Computed properties of Pb4Sn4S2Te3Se3 (P2/m)

This crystal was built from Pb2Sn2SSe3 (R-3m; itself made from PbSe by substitution) by replacing 50% of the Se by Te in an ordered pattern.

We optimised the atoms and lattice with plane-wave r2SCAN in VASP, keeping the symmetry. For comparison we relaxed it with PBEsol (VASP), the machine-learned potential PET-MAD-S 1.6 and vdW-DF3-opt1 (Quantum ESPRESSO).

Computing times, on virtual CPUs of a shared Intel Xeon server
Method | k-points | One run
r2SCAN (VASP) | 6×4×2 | not given
r2SCAN (GPAW) | 6×4×2 | 9.9 min on 8 CPUs
PBEsol (VASP) | 6×4×2 | not given
vdW-DF3-opt1 (Quantum ESPRESSO) | 6×4×2 | not given
revTPSS (VASP) | 6×4×2 | not given
PBE0 (VASP) | 4×2×1 | not given
HSE06 (VASP) | 4×2×1 | not given
PET-MAD-S 1.6 | n/a | under 1 s on 1 CPU
One run is the wall time to compute the 16-atom cell from scratch, at fixed geometry with those k-points, plus any analysis of its bands, orbitals and charges, which differs between methods.

A machine-learned potential finds that this structure, once disturbed, distorts and gains at least 5 meV per atom. The formation energy's elemental references include the S8 molecule. vdW-DF3-opt1 is a nonlocal van der Waals functional of the third generation, whose exchange and kernel were fitted together to molecular dimers.

The crystal is monoclinic (P2/m). Its primitive cell in fractional coordinates:
a, b, c = 4.376, 7.571, 14.519 Å; α, β, γ = 80.14°, 90°, 90°
S 0 0 0
S 0.5 0.5 0
Se 0.5 0.2513 0.7474
Se 0.5 0 0.5
Se 0.5 0.7487 0.2526
Te 0 0.7485 0.7542
Te 0 0.5 0.5
Te 0 0.2515 0.2458
Sn 0.5 0.6216 0.6277
Sn 0 0.1222 0.624
Sn 0.5 0.3784 0.3723
Sn 0 0.8778 0.376
Pb 0 0.6366 0.1181
Pb 0.5 0.1234 0.1124
Pb 0 0.3634 0.8819
Pb 0.5 0.8766 0.8876

At 0 K, PET-MAD-S 1.6 finds it unstable, with imaginary vibration at the zone centre (down to 61i cm⁻¹).

Method | Formation energy (eV/atom) | Volume per atom (Å³) | Bulk modulus (GPa)
r2SCAN | −0.454 | 29.62 | n/a
PBEsol | −0.407 | 28.53 | n/a
PET-MAD-S 1.6 | −0.473 | 29.85 | 45
vdW-DF3-opt1 | −0.453 | 28.94 | n/a

It has no band gap in r2SCAN.